Relaxed structures: La2Ti2O7

In La2Ti2O7, every Ti atom was replaced by Si, Zr or Hf. Each began in the structure of La2Ti2O7, and the atoms and the lattice relaxed within its symmetry.

La2Zr2O7 (Cmc21), unstable to distortion according to a learned potential, relaxed in PBEsol (VASP):
{"group": "Cmc2_1", "cell": {"a": 4.054, "b": 27.522, "c": 5.752}, "sites": [["La", "4a", 0, 0.2829, 0.2686], ["La", "4a", 0, 0.4434, 0.7269], ["O", "4a", 0, 0.0143, 0.0922], ["O", "4a", 0, 0.088, 0.4503], ["O", "4a", 0, 0.1095, 0.987], ["O", "4a", 0, 0.212, 0.5212], ["O", "4a", 0, 0.2139, 0.0302], ["O", "4a", 0, 0.3522, 0.8017], ["O", "4a", 0, 0.4595, 0.2914], ["Zr", "4a", 0, 0.0534, 0.7577], ["Zr", "4a", 0, 0.1574, 0.2685]]}

La2Si2O7 (Cmc21), held on the lattice of La2Ti2O7, relaxed in PBEsol (VASP):
{"group": "Cmc2_1", "cell": {"a": 3.896, "b": 25.427, "c": 5.524}, "sites": [["La", "4a", 0, 0.3005, 0.4081], ["La", "4a", 0, 0.4458, 0.7069], ["O", "4a", 0, 0.0005, 0.3213], ["O", "4a", 0, 0.0986, 0.4513], ["O", "4a", 0, 0.1014, 0.9495], ["O", "4a", 0, 0.2009, 0.6252], ["O", "4a", 0, 0.2095, 0.156], ["O", "4a", 0, 0.344, 0.8134], ["O", "4a", 0, 0.4483, 0.1713], ["Si", "4a", 0, 0.0612, 0.714], ["Si", "4a", 0, 0.1641, 0.3786]]}
